Relaxed structures: Li3LaCSe

In Li3LaCSe, one Se atom in 4 was replaced by P or As. All runs used one cell of 24 atoms, in which the atoms and the lattice relaxed.

Li3LaCSe (Cm), relaxed in PBE (Quantum ESPRESSO):
{"group": "Cm", "cell": {"a": 6.988, "b": 4.035, "c": 6.811, "beta": 90.01}, "sites": [["C", "2a", 0.3333, 0, 0.2526], ["La", "2a", 0.1666, 0.5, 0.0705], ["Li", "2a", 0.1667, 0.5, 0.5281], ["Li", "2a", 0.3334, 0, 0.5709], ["Li", "2a", 0.5, 0.5, 0.3512], ["Se", "2a", 0.0001, 0, 0.7268]]}

P substituting for Se in Li3LaCSe (Cm), 1 in 4, spin-polarized, relaxed in PBE (Quantum ESPRESSO):
24
Lattice="-2.0203 -3.4924 -6.7355 2.0144 3.4958 -6.7355 8.0729 -0.002 0.0034" pbc="T T T"
P 4.03 0.003 -11.665
Se -0.005 -0.005 -11.625
Li 2.035 1.155 -10.705
Li 6.028 1.155 -10.67
Li 5.995 -1.132 -10.352
Li 2.069 -1.13 -10.338
Li 4.035 0 -9.165
Li -0.005 -0.004 -9.087
C -0.002 -2.328 -8.378
C 4.037 -2.349 -8.428
C 1.992 1.179 -8.435
C 6.07 1.173 -8.428
La 6.05 -1.164 -7.18
La 2.018 -1.209 -7.134
La 4.073 2.351 -7.134
La 8.027 2.354 -7.101
Se 0.004 0.005 -4.889
Se 4.026 0.005 -4.887
Li 6.051 1.189 -3.934
Li 2.016 1.165 -3.789
Li 2.016 -1.228 -3.603
Li 6.057 -1.168 -3.447
Li 0.004 0.004 -2.352
Li 4.031 0.002 -2.364

As substituting for Se in Li3LaCSe (Cm), 1 in 4, spin-polarized, relaxed in PBE (Quantum ESPRESSO):
24
Lattice="-2.0267 -3.4988 -6.7726 2.0166 3.5046 -6.7726 8.1065 -0.0114 0.0059" pbc="T T T"
As 4.038 0.003 -11.761
Se -0.01 0.001 -11.688
Li 2.022 1.167 -10.698
Li 6.062 1.161 -10.671
Li 2.043 -1.151 -10.408
Li 6.045 -1.156 -10.409
Li 4.06 -0.01 -9.203
Li 8.091 -0.016 -9.137
C 4.061 -2.351 -8.461
C 1.989 1.186 -8.474
C 6.088 1.16 -8.461
C -0.002 -2.333 -8.442
La 2.028 -1.197 -7.198
La 6.08 -1.176 -7.218
La 4.072 2.344 -7.198
La 8.076 2.341 -7.164
Se -0.001 0.005 -4.915
Se 4.045 -0.001 -4.912
Li 6.074 1.17 -3.899
Li 2.02 1.168 -3.826
Li 2.023 -1.196 -3.635
Li 6.085 -1.179 -3.503
Li 4.048 -0.003 -2.37
Li 8.108 0.001 -2.364
